Relaxed structures: La2Cl3Br3

In La2Cl3Br3, every La atom was replaced by Sc, Y or Nd. Each began in the structure of La2Cl3Br3, and the atoms and the lattice relaxed within its symmetry.

Y2Cl3Br3 (Pm), held on the lattice of La2Cl3Br3, relaxed in PBEsol (VASP):
{"group": "Pm", "cell": {"a": 7.472, "b": 4.376, "c": 7.736, "beta": 118.12}, "sites": [["Br", "1a", 0.0815, 0, 0.693], ["Br", "1a", 0.6178, 0, 0.91], ["Br", "1b", 0.3913, 0.5, 0.0901], ["Cl", "1a", 0.3185, 0, 0.4141], ["Cl", "1b", 0.673, 0.5, 0.5799], ["Cl", "1b", 0.9124, 0.5, 0.321], ["Y", "1a", 0.668, 0, 0.3347], ["Y", "1b", 0.3374, 0.5, 0.6572]]}
